Computed properties of TaMoRu5Co (I4mm)

This crystal was built from Ta2Ru5Co (P4/mmm; itself made from TaRu3 by substitution) by replacing 50% of the Ta by Mo in an ordered pattern.

VASP relaxed the cell in r2SCAN, with PBE PAW potentials (Co, Mo_sv, Ru_pv, Ta_pv), a 450 eV cutoff, Gaussian smearing of 0.1 eV. A copy was also relaxed with the machine-learned potential SevenNet-0.

Computing times, on virtual CPUs of a shared Intel Xeon server
Method | k-points | One run
r2SCAN (VASP) | 6×6×6 | not given
r2SCAN (GPAW) | 6×6×6 | 24 min on 8 CPUs
SevenNet-0 | n/a | under 1 s on 1 CPU
One run is the wall time to compute the 16-atom cell from scratch, at fixed geometry with those k-points, plus any analysis of its bands, orbitals and charges, which differs between methods.

The properties listed below are for a state with no moment on Co. The density of states is a broadened average over interpolated bands, and can be 20% or more from the value at the Fermi level itself.

data_TaMoRu5Co
_symmetry_space_group_name_H-M 'I4mm'
_symmetry_Int_Tables_number 107
_cell_length_a 5.408
_cell_length_b 5.408
_cell_length_c 15.191
_cell_angle_alpha 90
_cell_angle_beta 90
_cell_angle_gamma 90
loop_
_atom_site_label
_atom_site_fract_x
_atom_site_fract_y
_atom_site_fract_z
Co1 0 0.5 0
Ru1 0.2439 0.2439 0.3782
Ru2 0 0.5 0.25
Ru3 0.2498 0.2498 0.1217
Mo1 0 0 0.2505
Ta1 0 0 0.7499
Ta2 0 0 0.9993
Mo2 0 0 0.5007

Formation energy (eV/atom): r2SCAN gives −0.068, SevenNet-0 gives −0.099
Volume per atom (Å³): r2SCAN gives 13.88, SevenNet-0 gives 14.33
Bulk modulus (GPa): SevenNet-0 gives 260
Density of states within 0.4 eV of E_F (states/eV per atom): r2SCAN gives 0.98

It has no band gap in r2SCAN, and the states at the Fermi level are mainly Ru d.

At 0 K, SevenNet-0 finds no imaginary vibration in a supercell of 64 atoms. Its r2SCAN energy of mixing from Ta2Ru5Co and Mo2Ru5Co in the P4/mmm structure is −4 meV/atom.